Relaxed structures: HfTiN2

Films of HfTiN2 with (110) faces were cut to different thicknesses. Each has the bulk's composition, and bare surfaces. Indices refer to the conventional cell of the ordered crystal (P4/mmm). On the cubic axes of the simpler crystal in which Hf and Ti aren't told apart, (110) is of the type {100}. The in-plane lattice was held at the bulk's, and all atoms relaxed.

HfTiN2 (P4/mmm), relaxed in LDA (Quantum ESPRESSO):
{"group": "P4/mmm", "cell": {"a": 3.063, "c": 4.33}, "sites": [["Hf", "1c", 0.5, 0.5, 0], ["N", "1a", 0, 0, 0], ["N", "1d", 0.5, 0.5, 0.5], ["Ti", "1b", 0, 0, 0.5]]}

The (110) surface of HfTiN2 (P4/mmm), 4.3 Å film, relaxed in LDA (Quantum ESPRESSO):
8
Lattice="4.3301 0 0 0 4.3318 0 0 0 15.1739" pbc="T T F"
Hf 0 0 6.508
N 2.165 0 6.452
N 0 2.166 6.564
Ti 2.165 2.166 6.655
Ti 2.165 0 8.519
N 0 0 8.61
Hf 0 2.166 8.666
N 2.165 2.166 8.721

The (110) surface of HfTiN2 (P4/mmm), 6.5 Å film, relaxed in LDA (Quantum ESPRESSO):
12
Lattice="4.3301 0 0 0 4.3318 0 0 0 17.3477" pbc="T T F"
N 0 2.166 6.438
N 2.165 0 6.468
Hf 0 0 6.59
Ti 2.165 2.166 6.692
N 0 0 8.674
Ti 2.165 0 8.674
Hf 0 2.166 8.674
N 2.165 2.166 8.674
Ti 2.165 2.166 10.655
Hf 0 0 10.758
N 2.165 0 10.88
N 0 2.166 10.91

The (110) surface of HfTiN2 (P4/mmm), 8.7 Å film, relaxed in LDA (Quantum ESPRESSO):
16
Lattice="4.3301 0 0 0 4.3318 0 0 0 19.5216" pbc="T T F"
N 2.165 0 6.532
N 0 2.166 6.461
Hf 0 0 6.573
Ti 2.165 2.166 6.719
N 0 0 8.607
Hf 0 2.166 8.712
N 2.165 2.166 8.665
Ti 2.165 0 8.778
Ti 2.165 2.166 10.744
Hf 0 0 10.809
N 2.165 0 10.857
N 0 2.166 10.915
Ti 2.165 0 12.803
Hf 0 2.166 12.949
N 2.165 2.166 12.99
N 0 0 13.061
